Relaxed structures: Cs2Hg3I8

In Cs2Hg3I8, one Cs atom in 4 was replaced by Sr or Tl. All runs used one cell of 26 atoms, in which the atoms and the lattice relaxed.

Cs2Hg3I8 (P1), relaxed in r2SCAN:
26
Lattice="-4.8998 0.0001 -7.447 -3.7577 11.1798 0.0061 10.1311 0.0001 -7.4724" pbc="T T T"
Hg 1.544 4.296 -12.158
Hg 2.451 0 -11.443
I 4.269 4.352 -11.155
I 0.511 6.829 -11.149
I 0.394 2.129 -10.802
I -3.364 9.051 -10.796
I 4.151 9.051 -10.809
I 4.253 0 -9.405
Cs -4.926 2.979 -7.463
Cs 2.589 2.979 -7.476
I 6.327 4.287 -7.452
Cs -1.168 8.2 -7.47
Cs 6.347 8.2 -7.483
I -1.189 4.287 -7.44
I -4.946 6.893 -7.434
I 2.569 6.893 -7.446
I 0.122 0 -6.688
I 7.638 0 -6.701
Hg -1.071 4.296 -4.698
Hg -4.829 6.884 -4.692
Hg 2.686 6.884 -4.705
Hg -0.164 0 -3.983
I 1.653 4.352 -3.696
I -2.105 6.829 -3.69
I -2.222 2.129 -3.343
I 1.637 0 -1.946

Sr substituting for Cs in Cs2Hg3I8 (P1), 1 in 4, relaxed in r2SCAN:
26
Lattice="-4.9137 0.2625 -7.551 -3.8873 11.0225 -0.313 10.0462 0.0714 -7.5082" pbc="T T T"
Hg 1.59 4.605 -12.363
I 4.386 4.217 -11.981
Hg 2.368 0.459 -11.486
I 0.431 7.102 -11.526
I 4.03 8.931 -11.101
I 0.296 2.518 -10.957
I 4.217 0.198 -9.493
I -5.238 6.762 -8.205
Cs -1.366 8.085 -8.05
Sr -5.474 3.352 -7.758
I 2.368 6.905 -7.824
Cs 2.405 3.049 -7.652
Cs 6.152 8.24 -7.747
I 6.171 4.27 -7.606
I -1.941 4.122 -7.351
I 7.811 0.357 -6.663
I -3.474 11.034 -6.657
Hg -4.304 7.073 -5.507
Hg 2.607 6.872 -5.047
Hg -1.21 4.306 -4.685
I 1.574 4.307 -3.981
Hg -4.123 10.905 -3.982
I 1.386 9.106 -3.755
I -2.104 6.852 -3.631
I -2.209 2.197 -3.081
I 1.412 0.55 -1.527

Sr substituting for Cs in Cs2Hg3I8 (P1), 1 in 4, relaxed in PBEsol:
26
Lattice="-4.8479 0.2271 -7.3704 -3.7897 10.7994 -0.2912 9.7762 0.0564 -7.2408" pbc="T T T"
Hg 1.481 4.486 -12
I 4.243 4.074 -11.608
Hg 2.224 0.398 -11.164
I 0.431 6.973 -11.103
I -3.499 9.104 -10.9
I 3.862 8.669 -10.672
I 0.192 2.436 -10.595
I 0.334 10.944 -9.519
I -5.143 6.647 -8.023
Cs -1.354 7.925 -7.72
Sr -5.349 3.295 -7.635
I 2.311 6.736 -7.542
Cs 5.992 8.122 -7.452
Cs 2.348 2.936 -7.396
I 6.009 4.238 -7.392
I -1.925 4.014 -7.223
I -3.566 10.796 -6.604
I 7.555 0.387 -6.508
Hg -4.273 6.869 -5.326
Hg 2.581 6.654 -4.789
Hg -1.212 4.181 -4.568
Hg -4.108 10.698 -3.922
I 1.525 4.142 -3.756
I -2.041 6.72 -3.521
I -2.267 2.106 -2.985
I 1.4 0.556 -1.557

Tl substituting for Cs in Cs2Hg3I8 (P1), 1 in 4, relaxed in r2SCAN:
26
Lattice="-4.8693 0.1583 -7.4496 -3.8417 11.0723 -0.1587 10.061 0.0139 -7.4735" pbc="T T T"
Hg 1.506 4.394 -12.28
Hg 2.491 0.219 -11.419
I 4.255 4.301 -11.392
I 0.475 6.932 -11.285
I -3.4 9.167 -10.952
I 0.332 2.266 -10.89
I 4.102 9.01 -10.916
I 4.244 0.12 -9.341
Tl -5.284 3.185 -7.675
Cs -1.245 8.104 -7.671
Cs 2.431 3.069 -7.585
I 6.218 4.269 -7.573
I -4.999 6.828 -7.609
I 2.504 6.942 -7.567
Cs 6.297 8.206 -7.578
I -1.461 4.158 -7.468
I 7.765 0.187 -6.665
I -3.639 11.08 -6.7
Hg -4.829 6.864 -4.867
Hg -1.186 4.262 -4.755
Hg 2.606 6.802 -4.822
Hg -0.036 0.07 -3.844
I 1.58 4.318 -3.801
I -2.124 6.867 -3.836
I -2.185 2.163 -3.2
I 1.589 0.286 -1.691

Tl substituting for Cs in Cs2Hg3I8 (P1), 1 in 4, relaxed in PBEsol:
26
Lattice="-4.7649 0.1581 -7.2445 -3.7548 10.8265 -0.1622 9.8309 0.0181 -7.2582" pbc="T T T"
Hg 1.493 4.342 -11.915
Hg 2.355 0.227 -11.112
I 4.208 4.138 -11.061
I 0.51 6.854 -10.932
I 0.272 2.242 -10.551
I 3.953 8.792 -10.584
I -3.379 8.967 -10.613
I 4.196 0.118 -9.12
Tl -5.16 3.096 -7.459
I -4.879 6.661 -7.454
I 6.089 4.198 -7.396
I 2.463 6.766 -7.384
Cs -1.21 7.945 -7.441
Cs 6.174 8.069 -7.361
Cs 2.386 2.96 -7.334
I -1.435 4.062 -7.284
I 7.536 0.195 -6.558
I -3.638 10.817 -6.619
Hg 2.575 6.633 -4.659
Hg -4.695 6.673 -4.731
Hg -1.116 4.199 -4.594
Hg -0.146 0.071 -3.766
I -2.033 6.776 -3.699
I 1.587 4.178 -3.617
I -2.197 2.125 -3.079
I 1.586 0.311 -1.701
